Relaxed structures: PbReS2Se2

Hydrostatic pressure was applied to PbReS2Se2. The atoms and the lattice relaxed at each pressure.

PbReS2Se2 (P3m1), at 1.5 GPa, relaxed in rev-vdW-DF2 (VASP):
{"group": "P3m1", "cell": {"a": 3.636, "c": 11.374}, "sites": [["Pb", "1c", "2/3", "1/3", 0.1288], ["Re", "1b", "1/3", "2/3", 0.6387], ["S", "1b", "1/3", "2/3", 0.2731], ["S", "1c", "2/3", "1/3", 0.7389], ["Se", "1a", 0, 0, 0.5047], ["Se", "1a", 0, 0, 0.9659]]}

PbReS2Se2 (P3m1), at 3 GPa, relaxed in rev-vdW-DF2 (VASP):
{"group": "P3m1", "cell": {"a": 3.599, "c": 11.226}, "sites": [["Pb", "1c", "2/3", "1/3", 0.1298], ["Re", "1b", "1/3", "2/3", 0.6369], ["S", "1b", "1/3", "2/3", 0.2774], ["S", "1c", "2/3", "1/3", 0.7426], ["Se", "1a", 0, 0, 0.5007], ["Se", "1a", 0, 0, 0.9626]]}

PbReS2Se2 (P3m1), at 6 GPa, relaxed in rev-vdW-DF2 (VASP):
{"group": "P3m1", "cell": {"a": 3.532, "c": 11.079}, "sites": [["Pb", "1c", "2/3", "1/3", 0.1311], ["Re", "1b", "1/3", "2/3", 0.6346], ["S", "1b", "1/3", "2/3", 0.2831], ["S", "1c", "2/3", "1/3", 0.7482], ["Se", "1a", 0, 0, 0.495], ["Se", "1a", 0, 0, 0.958]]}
